YScCu (I4mm)

This crystal was derived from YScAg (I4mm) by replacing Ag by Cu.

How was it computed?
r2SCAN: meta-GGA DFT (our DFT code), gave the structure
HSE06: hybrid DFT (our DFT code), relaxed for itself

Computing times, on virtual CPUs of a shared AMD EPYC server
Method | k-points | One run
r2SCAN (our DFT code) | 10×10×10 | 49 s on 1 CPU
LAK (VASP) | 10×10×10 | not given
OFR2 (VASP) | 10×10×10 | not given
HSE06 (our DFT code) | 8×8×8 | 1.7 min on 2 CPUs
HSEsol (our DFT code) | 8×8×8 | 81 s on 2 CPUs
One run is the wall time to compute the 3-atom cell from scratch, at fixed geometry with those k-points, plus any analysis of its bands, orbitals and charges, which differs between methods.

The plasma energy is the unscreened one, from the bands' slopes on the Fermi surface, which was sampled on a fine grid of its own, and not on the k-mesh. It is not the plasmon's energy, which is shifted by transitions between bands. Among metals that have been measured, Drude fits to optical data mostly come within 10% of such values for simple and noble metals. They are up to about 40% lower for transition metals and their compounds, and lower still for strongly correlated ones. The mean over directions is a root mean square. The resistivity is only the part that phonons cause in a perfect, ordered crystal, by the Boltzmann equation with harmonic phonons and no thermal expansion. In tests, half of 74 compounds measured 1.1 to 2 times r2SCAN's value, or 1.2 to 2.1 times PBEsol's, in part from their defects. A quarter measured more, carbides often several times as much, and a few about a third less than was computed. With a mean free path under about 3 nm a real metal's resistivity begins to saturate. That is left out, and may be why PBEsol puts titanium's and vanadium's about 25% high. Vanadium's is 60% high in r2SCAN, which makes its coupling too strong. The mean over directions is the inverse of the mean conductivity, and is near a polycrystal's value. HSE06 tends to make a metal's bands too wide and its moments too large, so a GGA is often nearer to measurement.

What does the calculation predict?
Property | Method and value
Formation energy (eV/atom) | r2SCAN gives −0.135, HSE06 gives −0.148
Volume per atom (Å³) | r2SCAN gives 22.52, HSE06 gives 22.86
Resistivity from phonons at 300 K (mean over directions), in μΩ cm | r2SCAN gives 115
Drude plasma energy (mean over directions), in eV | r2SCAN gives 2.78

It has no band gap in r2SCAN, and the states at the Fermi level are mainly Y d and Sc d. It has none in HSE06 or HSEsol either.

What is known of its stability?
At 0 K, r2SCAN finds no imaginary vibration in a supercell of 192 atoms, though the machine-learned potential SevenNet-l3i5 finds a vibration that is very soft or unstable.

Where are the atoms?
{"space_group": "I4mm (No. 107)", "abc_angstrom": [3.355, 3.355, 12.001], "angles": [90, 90, 90], "sites": [["Sc", "2a", 0, 0, 0.7141], ["Y", "2a", 0, 0, 0.9863], ["Cu", "2a", 0, 0, 0.33]]}